Trigonal Mg3Be2Se4Te from first principles

This crystal was derived from Cd3Zn2Se4Te (R3m; itself made from CdSe by substitution) by replacing Zn by Be, then replacing Cd by Mg.

PBEsol: plane-wave DFT (our DFT code), gave the structure
HSE06: hybrid DFT (our DFT code), relaxed for itself
PET-OMat-S: machine-learned potential, relaxed for itself

Computing times, on virtual CPUs of a shared AMD EPYC server
Method | k-points | One run
PBEsol (our DFT code) | 9×9×9 | 2.4 min on 1 CPU
r2SCAN (VASP) | 9×9×9 | not given
rMGGAC (VASP) | 9×9×9 | not given
HISS (our DFT code) | 9×9×9 | 79 s on 16 CPUs
HSE06 (our DFT code) | 9×9×9 | 2.5 min on 16 CPUs
HSE06 (VASP) | 5×5×5 | not given
PET-OMat-S | n/a | under 1 s on 1 CPU
One run is the wall time to compute the 10-atom cell from scratch, at fixed geometry with those k-points, plus any analysis of its bands, orbitals and charges, which differs between methods.

Spin-orbit coupling is left out of the properties listed below, though the crystal holds Te.

Band gap (eV): PBEsol gives 1.05, HSE06 gives 2.04
Formation energy (eV/atom): PBEsol gives −0.837, HSE06 gives −1.005, PET-OMat-S gives −0.865
Volume per atom (Å³): PBEsol gives 23.39, HSE06 gives 23.67, PET-OMat-S gives 24.18
Bulk modulus (GPa): PET-OMat-S gives 49
Harmonic-mean electron mass (m_e): PBEsol gives 0.190, HSE06 gives 0.212
Harmonic-mean hole mass (m_e): PBEsol gives 0.45, HSE06 gives 0.46

In PBEsol the gap is direct; the valence edge is mainly Te p. rMGGAC in the program VASP disagrees on the harmonic-mean electron mass, giving 0.396 m_e.

At 0 K, PET-OMat-S finds no imaginary vibration in a supercell of 40 atoms.

The crystal is trigonal (R3m). Its primitive cell in POSCAR format:
Mg3Be2Se4Te
1.0
0 3.46 -1.9976
0 0 -3.9952
-16.9201 -1.1533 1.9976
Be Se Mg Te
2 4 3 1
Direct
0.0031 0.0031 0.0094
0.3923 0.3923 0.1768
0.6571 0.6571 0.9713
0.253 0.253 0.7591
0.8495 0.8495 0.5484
0.0466 0.0466 0.1398
0.6065 0.6065 0.8195
0.2029 0.2029 0.6086
0.7994 0.7994 0.3981
0.4397 0.4397 0.319